Relaxed structures: TiPdNiAl

Films of TiPdNiAl with (110) faces were cut to different thicknesses. Each has the bulk's composition, and bare surfaces. The in-plane lattice was held at the bulk's, and all atoms relaxed.

The (110) surface of TiPdNiAl (F-43m), 6.4 Å film, relaxed in r2SCAN:
12
Lattice="6.0454 0 0 0 4.2748 0 0 0 17.2567" pbc="T T F"
Ti 3.043 2.137 6.472
Al 6.031 2.137 6.544
Pd 1.494 0 6.566
Ni 4.55 0 6.722
Ti 0.012 0 8.628
Al 2.98 0 8.628
Ni 1.625 2.137 8.628
Pd 4.442 2.137 8.628
Ni 4.55 0 10.535
Pd 1.494 0 10.69
Al 6.031 2.137 10.713
Ti 3.043 2.137 10.784

The (110) surface of TiPdNiAl (F-43m), 6.4 Å film, relaxed in PBEsol:
12
Lattice="6.0199 0 0 0 4.2567 0 0 0 17.2567" pbc="T T F"
Ti 3.029 2.128 6.483
Al 6.008 2.128 6.546
Pd 1.488 0 6.572
Ni 4.532 0 6.727
Ti 0.011 0 8.628
Al 2.967 0 8.628
Ni 1.616 2.128 8.628
Pd 4.423 2.128 8.628
Ni 4.532 0 10.53
Pd 1.488 0 10.685
Al 6.008 2.128 10.711
Ti 3.029 2.128 10.774

The (110) surface of TiPdNiAl (F-43m), 8.5 Å film, relaxed in r2SCAN:
16
Lattice="6.0454 0 0 0 4.2748 0 0 0 19.385" pbc="T T F"
Ti 3.049 2.137 6.46
Al 6.025 2.137 6.522
Pd 1.492 0 6.56
Ni 4.546 0 6.717
Ti 0.001 0 8.611
Al 2.999 0 8.634
Ni 1.598 2.137 8.57
Pd 4.471 2.137 8.632
Pd 1.449 0 10.753
Ni 4.621 0 10.815
Ti 3.024 2.137 10.774
Al 6.022 2.137 10.751
Ni 1.523 2.137 12.668
Pd 4.515 2.137 12.825
Ti 0.027 0 12.925
Al 3.002 0 12.863

The (110) surface of TiPdNiAl (F-43m), 8.5 Å film, relaxed in PBEsol:
16
Lattice="6.0199 0 0 0 4.2567 0 0 0 19.385" pbc="T T F"
Ti 3.035 2.128 6.469
Al 6.004 2.128 6.526
Pd 1.491 0 6.576
Ni 4.523 0 6.729
Ti 0.001 0 8.618
Al 2.986 0 8.65
Ni 1.587 2.128 8.573
Pd 4.452 2.128 8.626
Al 5.996 2.128 10.735
Pd 1.443 0 10.759
Ni 4.597 0 10.812
Ti 3.011 2.128 10.767
Ni 1.513 2.128 12.656
Pd 4.501 2.128 12.809
Ti 0.025 0 12.916
Al 2.994 0 12.859

The (110) surface of TiPdNiAl (F-43m), 10.6 Å film, relaxed in r2SCAN:
20
Lattice="6.0454 0 0 0 4.2748 0 0 0 21.5134" pbc="T T F"
Pd 1.487 0 6.542
Ti 3.047 2.137 6.459
Al 6.021 2.137 6.511
Ni 4.555 0 6.706
Ti 0.006 0 8.608
Al 2.998 0 8.612
Ni 1.587 2.137 8.571
Pd 4.473 2.137 8.628
Pd 1.502 0 10.757
Ni 4.571 0 10.757
Al 0 2.137 10.757
Ti 3.013 2.137 10.757
Ti 0.006 0 12.905
Al 2.998 0 12.901
Ni 1.587 2.137 12.943
Pd 4.473 2.137 12.885
Ni 4.555 0 14.808
Pd 1.487 0 14.972
Al 6.021 2.137 15.003
Ti 3.047 2.137 15.055

The (110) surface of TiPdNiAl (F-43m), 10.6 Å film, relaxed in PBEsol:
20
Lattice="6.0199 0 0 0 4.2567 0 0 0 21.5134" pbc="T T F"
Ti 3.032 2.128 6.475
Al 6 2.128 6.52
Pd 1.485 0 6.562
Ni 4.533 0 6.72
Ti 0.004 0 8.616
Al 2.986 0 8.63
Ni 1.578 2.128 8.579
Pd 4.455 2.128 8.63
Pd 1.491 0 10.757
Ni 4.551 0 10.757
Ti 3.001 2.128 10.757
Al 6.018 2.128 10.757
Ti 0.004 0 12.897
Al 2.986 0 12.883
Ni 1.578 2.128 12.935
Pd 4.455 2.128 12.884
Ni 4.533 0 14.793
Pd 1.485 0 14.952
Ti 3.032 2.128 15.038
Al 6 2.128 14.993

The (110) surface of TiPdNiAl (F-43m), 12.8 Å film, relaxed in r2SCAN:
24
Lattice="6.0454 0 0 0 4.2748 0 0 0 23.6417" pbc="T T F"
Ti 3.05 2.137 6.444
Pd 1.497 0 6.546
Al 6.025 2.137 6.507
Ni 4.55 0 6.702
Ti 0.003 0 8.6
Al 2.997 0 8.611
Ni 1.592 2.137 8.554
Pd 4.468 2.137 8.616
Pd 1.49 0 10.748
Ni 4.567 0 10.742
Ti 3.014 2.137 10.75
Al 6.042 2.137 10.741
Al 3.019 0 12.901
Ti 6.037 0 12.892
Ni 1.544 2.137 12.9
Pd 4.513 2.137 12.894
Pd 1.445 0 15.026
Ti 3.026 2.137 15.042
Al 6.019 2.137 15.03
Ni 4.615 0 15.088
Ni 1.527 2.137 16.94
Al 3.003 0 17.135
Pd 4.519 2.137 17.096
Ti 0.027 0 17.198

The (110) surface of TiPdNiAl (F-43m), 12.8 Å film, relaxed in PBEsol:
24
Lattice="6.0199 0 0 0 4.2567 0 0 0 23.6417" pbc="T T F"
Ti 3.035 2.128 6.468
Al 6.004 2.128 6.522
Pd 1.493 0 6.569
Ni 4.53 0 6.722
Ti 0.003 0 8.614
Al 2.984 0 8.634
Ni 1.583 2.128 8.568
Pd 4.451 2.128 8.626
Ni 4.547 0 10.746
Al 6.016 2.128 10.745
Pd 1.482 0 10.756
Ti 3.001 2.128 10.754
Al 3.006 0 12.897
Ti 6.011 0 12.888
Ni 1.537 2.128 12.896
Pd 4.492 2.128 12.886
Pd 1.441 0 15.016
Ti 3.013 2.128 15.028
Al 5.994 2.128 15.008
Ni 4.593 0 15.074
Ni 1.52 2.128 16.919
Al 2.994 0 17.119
Pd 4.503 2.128 17.073
Ti 0.025 0 17.174
